Relaxed structures: TaWCoAl6

In TaWCoAl6, every Ta atom was replaced by Ti, Nb or Mo. Each began in the structure of TaWCoAl6, and the atoms and the lattice relaxed within its symmetry.

TaWCoAl6 (P2), unstable to distortion according to a learned potential, relaxed in PBEsol (VASP):
{"group": "P2", "cell": {"a": 4.776, "b": 6.677, "c": 4.812, "beta": 119.32}, "sites": [["Al", "2e", 0.1815, 0.8361, 0.3542], ["Al", "2e", 0.1819, 0.1486, 0.8519], ["Al", "2e", 0.3277, 0.5155, 0.1509], ["Co", "1c", 0.5, 0.8341, 0], ["Ta", "1b", 0, 0.4806, 0.5], ["W", "1d", 0.5, 0.1848, 0.5]]}

TiWCoAl6 (P2), unstable to distortion according to a learned potential, relaxed in PBEsol (VASP):
{"group": "P2", "cell": {"a": 4.754, "b": 6.693, "c": 4.792, "beta": 119.71}, "sites": [["Al", "2e", 0.1734, 0.1643, 0.3528], ["Al", "2e", 0.1758, 0.4851, 0.8462], ["Al", "2e", 0.3334, 0.8487, 0.1531], ["Co", "1c", 0.5, 0.1664, 0], ["Ti", "1d", 0.5, 0.5181, 0.5], ["W", "1b", 0, 0.8192, 0.5]]}

NbWCoAl6 (P2), unstable to distortion according to a learned potential, relaxed in PBEsol (VASP):
{"group": "P2", "cell": {"a": 4.784, "b": 6.685, "c": 4.802, "beta": 119.46}, "sites": [["Al", "2e", 0.1811, 0.836, 0.3544], ["Al", "2e", 0.1815, 0.1487, 0.8507], ["Al", "2e", 0.3297, 0.5155, 0.1526], ["Co", "1c", 0.5, 0.834, 0], ["Nb", "1b", 0, 0.4822, 0.5], ["W", "1d", 0.5, 0.1832, 0.5]]}

MoWCoAl6 (P2), unstable to distortion according to a learned potential, relaxed in PBEsol (VASP):
{"group": "P2", "cell": {"a": 4.757, "b": 6.61, "c": 4.761, "beta": 119.91}, "sites": [["Al", "2e", 0.1567, 0.5119, 0.8232], ["Al", "2e", 0.1567, 0.1554, 0.3322], ["Al", "2e", 0.3536, 0.8328, 0.1778], ["Co", "1b", 0, 0.8333, 0.5], ["Mo", "1d", 0.5, 0.49, 0.5], ["W", "1c", 0.5, 0.1764, 0]]}
